Relaxed structures: InAlAs2

In InAlAs2, one Al atom in 9 was replaced by Mg or Si. All runs used one cell of 36 atoms, in which the atoms and the lattice relaxed.

InAlAs2 (P3m1), relaxed in rMS-RPBEl (VASP):
{"group": "P3m1", "cell": {"a": 4.187, "c": 6.888}, "sites": [["Al", "1b", "1/3", "2/3", 0.9996], ["As", "1a", 0, 0, 0.8898], ["As", "1b", "1/3", "2/3", 0.3593], ["In", "1a", 0, 0, 0.5023]]}

Mg substituting for Al in InAlAs2 (P3m1), 1 in 9, relaxed in r2SCAN (VASP):
{"group": "R3m", "cell": {"a": 12.453, "c": 20.652}, "sites": [["Al", "3a", 0, 0, 0.1109], ["Al", "3a", 0, 0, 0.4447], ["Al", "18c", 0.0011, 0.3358, 0.1101], ["As", "3a", 0, 0, 0.2305], ["As", "3a", 0, 0, 0.5644], ["As", "3a", 0, 0, 0.8992], ["As", "9b", 0.2175, 0.4351, 0.4058], ["As", "9b", 0.2215, 0.4431, 0.7427], ["As", "9b", 0.2221, 0.4443, 0.0745], ["As", "18c", 0.0019, 0.3346, 0.5629], ["In", "9b", 0.2204, 0.1102, 0.9482], ["In", "9b", 0.2207, 0.4414, 0.2796], ["In", "9b", 0.2218, 0.4437, 0.9461], ["Mg", "3a", 0, 0, 0.7745]]}

Mg substituting for Al in InAlAs2 (P3m1), 1 in 9, relaxed in PBEsol (VASP):
{"group": "R3m", "cell": {"a": 12.456, "c": 20.561}, "sites": [["Al", "3a", 0, 0, 0.4439], ["Al", "3a", 0, 0, 0.7781], ["Al", "18c", 0.0011, 0.332, 0.7766], ["As", "3a", 0, 0, 0.2325], ["As", "3a", 0, 0, 0.5642], ["As", "3a", 0, 0, 0.8986], ["As", "9b", 0.2176, 0.4351, 0.7392], ["As", "9b", 0.2215, 0.443, 0.076], ["As", "9b", 0.2222, 0.1111, 0.7411], ["As", "18c", 0.002, 0.3347, 0.8967], ["In", "9b", 0.2202, 0.1101, 0.2814], ["In", "9b", 0.2206, 0.4412, 0.6127], ["In", "9b", 0.2219, 0.4438, 0.2792], ["Mg", "3a", 0, 0, 0.1071]]}

Mg substituting for Al in InAlAs2 (P3m1), 1 in 9, relaxed in rMS-RPBEl (VASP):
{"group": "R3m", "cell": {"a": 12.558, "c": 20.805}, "sites": [["Al", "3a", 0, 0, 0.4441], ["Al", "3a", 0, 0, 0.7781], ["Al", "18c", 0.0013, 0.3314, 0.7765], ["As", "3a", 0, 0, 0.2334], ["As", "3a", 0, 0, 0.5638], ["As", "3a", 0, 0, 0.8984], ["As", "9b", 0.2174, 0.4349, 0.7392], ["As", "9b", 0.2214, 0.4428, 0.0764], ["As", "9b", 0.2222, 0.1111, 0.7405], ["As", "18c", 0.0027, 0.3346, 0.8964], ["In", "9b", 0.2197, 0.1099, 0.2823], ["In", "9b", 0.2202, 0.4403, 0.613], ["In", "9b", 0.2216, 0.4433, 0.2784], ["Mg", "3a", 0, 0, 0.1078]]}

Mg substituting for Al in InAlAs2 (P3m1), 1 in 9, relaxed in HSE06 (VASP):
{"group": "R3m", "cell": {"a": 12.463, "c": 20.626}, "sites": [["Al", "3a", 0, 0, 0.4442], ["Al", "3a", 0, 0, 0.7781], ["Al", "18c", 0.0013, 0.3359, 0.4435], ["As", "3a", 0, 0, 0.2331], ["As", "3a", 0, 0, 0.564], ["As", "3a", 0, 0, 0.898], ["As", "9b", 0.2175, 0.4351, 0.7391], ["As", "9b", 0.2215, 0.443, 0.0758], ["As", "9b", 0.2222, 0.4443, 0.4076], ["As", "18c", 0.0018, 0.3345, 0.8965], ["In", "9b", 0.2203, 0.1102, 0.2814], ["In", "9b", 0.2207, 0.4414, 0.6127], ["In", "9b", 0.2218, 0.4436, 0.2792], ["Mg", "3a", 0, 0, 0.1081]]}

Si substituting for Al in InAlAs2 (P3m1), 1 in 9, relaxed in r2SCAN (VASP):
{"group": "R3m", "cell": {"a": 12.486, "c": 20.51}, "sites": [["Al", "3a", 0, 0, 0.4441], ["Al", "3a", 0, 0, 0.7782], ["Al", "18c", 0.0015, 0.3348, 0.1114], ["As", "3a", 0, 0, 0.2267], ["As", "3a", 0, 0, 0.5637], ["As", "3a", 0, 0, 0.8978], ["As", "9b", 0.2202, 0.1101, 0.0757], ["As", "9b", 0.2213, 0.1106, 0.4067], ["As", "9b", 0.2218, 0.1109, 0.7416], ["As", "18c", 0.0001, 0.3323, 0.5643], ["In", "9b", 0.2213, 0.1106, 0.6128], ["In", "9b", 0.2217, 0.1108, 0.9456], ["In", "9b", 0.2219, 0.4438, 0.9438], ["Si", "3a", 0, 0, 0.1096]]}

Si substituting for Al in InAlAs2 (P3m1), 1 in 9, relaxed in PBEsol (VASP):
{"group": "R3m", "cell": {"a": 12.477, "c": 20.445}, "sites": [["Al", "3a", 0, 0, 0.4439], ["Al", "3a", 0, 0, 0.778], ["Al", "18c", 0.0017, 0.3348, 0.1111], ["As", "3a", 0, 0, 0.2271], ["As", "3a", 0, 0, 0.564], ["As", "3a", 0, 0, 0.8981], ["As", "9b", 0.2194, 0.1097, 0.0758], ["As", "9b", 0.2212, 0.1106, 0.4064], ["As", "9b", 0.2217, 0.1109, 0.7417], ["As", "18c", 0.0001, 0.3321, 0.5646], ["In", "9b", 0.2211, 0.1106, 0.6129], ["In", "9b", 0.2215, 0.1108, 0.9457], ["In", "9b", 0.2218, 0.4436, 0.9436], ["Si", "3a", 0, 0, 0.1096]]}

Si substituting for Al in InAlAs2 (P3m1), 1 in 9, relaxed in rMS-RPBEl (VASP):
{"group": "R3m", "cell": {"a": 12.588, "c": 20.636}, "sites": [["Al", "3a", 0, 0, 0.444], ["Al", "3a", 0, 0, 0.7779], ["Al", "18c", 0.0013, 0.3344, 0.1114], ["As", "3a", 0, 0, 0.2271], ["As", "3a", 0, 0, 0.5638], ["As", "3a", 0, 0, 0.8978], ["As", "9b", 0.2189, 0.1094, 0.0756], ["As", "9b", 0.2214, 0.1107, 0.4069], ["As", "9b", 0.2217, 0.1109, 0.7414], ["As", "18c", 0.001, 0.3343, 0.2313], ["In", "9b", 0.2209, 0.1104, 0.6123], ["In", "9b", 0.2216, 0.1108, 0.9451], ["In", "9b", 0.2219, 0.4438, 0.944], ["Si", "3a", 0, 0, 0.11]]}

Si substituting for Al in InAlAs2 (P3m1), 1 in 9, relaxed in HSE06 (VASP):
{"group": "R3m", "cell": {"a": 12.488, "c": 20.43}, "sites": [["Al", "3a", 0, 0, 0.4437], ["Al", "3a", 0, 0, 0.7784], ["Al", "18c", 0.0005, 0.3346, 0.1111], ["As", "3a", 0, 0, 0.2269], ["As", "3a", 0, 0, 0.5639], ["As", "3a", 0, 0, 0.8986], ["As", "9b", 0.2216, 0.1108, 0.4067], ["As", "9b", 0.2216, 0.1108, 0.7415], ["As", "9b", 0.2221, 0.111, 0.076], ["As", "18c", 0.0003, 0.3325, 0.5645], ["In", "9b", 0.2214, 0.1107, 0.6125], ["In", "9b", 0.222, 0.444, 0.9437], ["In", "9b", 0.2221, 0.111, 0.9461], ["Si", "3a", 0, 0, 0.1087]]}
